Relaxed structures: Al3AsSb2

Films of Al3AsSb2 with (010) faces were cut to different thicknesses. Each has the bulk's composition, and bare surfaces. Indices refer to the conventional cell of the ordered crystal (Imm2). On the cubic axes of the simpler crystal in which As and Sb aren't told apart, (010) is of the type {110}. The in-plane lattice was held at the bulk's, and all atoms relaxed.

Al3AsSb2 (Imm2), relaxed in LDA (VASP):
{"group": "Imm2", "cell": {"a": 4.223, "b": 12.658, "c": 5.956}, "sites": [["Al", "2a", 0, 0, 0.0237], ["Al", "4d", 0, 0.3429, 0.988], ["As", "2b", 0, 0.5, 0.7471], ["Sb", "4d", 0, 0.1653, 0.7516]]}

The (010) surface of Al3AsSb2 (Imm2), 6.3 Å film, relaxed in LDA (VASP):
6
Lattice="4.2231 0 0 0 5.9565 0 0 0 17.1843" pbc="T T F"
Sb 2.112 4.443 6.223
Al 0 5.785 7.01
As 0 1.718 8.592
Al 2.112 3.14 8.592
Al 0 5.785 10.174
Sb 2.112 4.443 10.962

The (010) surface of Al3AsSb2 (Imm2), 12.7 Å film, relaxed in LDA (VASP):
12
Lattice="4.2231 0 0 0 5.9565 0 0 0 23.5135" pbc="T T F"
Sb 2.112 4.398 6.233
Al 0 5.638 7.157
Al 2.112 2.967 8.478
As 0 1.624 8.61
Al 0 0.187 10.621
Sb 2.112 4.544 10.631
Sb 0 1.566 12.883
Al 2.112 3.165 12.892
As 2.112 4.602 14.903
Al 0 5.946 15.035
Al 2.112 2.66 16.356
Sb 0 1.419 17.28

The (010) surface of Al3AsSb2 (Imm2), 19.0 Å film, relaxed in LDA (VASP):
18
Lattice="4.2231 0 0 0 5.9565 0 0 0 29.8427" pbc="T T F"
Sb 2.112 4.362 6.236
Al 0 5.61 7.148
Al 2.112 2.941 8.488
As 0 1.595 8.6
Al 0 0.146 10.599
Sb 2.112 4.508 10.651
Sb 0 1.548 12.843
Al 2.112 3.122 12.917
As 2.112 4.541 14.921
Al 0 5.87 14.921
Al 2.112 3.122 16.926
Sb 0 1.548 17
Al 0 0.146 19.244
Sb 2.112 4.508 19.192
As 0 1.595 21.243
Al 2.112 2.941 21.354
Al 0 5.61 22.695
Sb 2.112 4.362 23.606
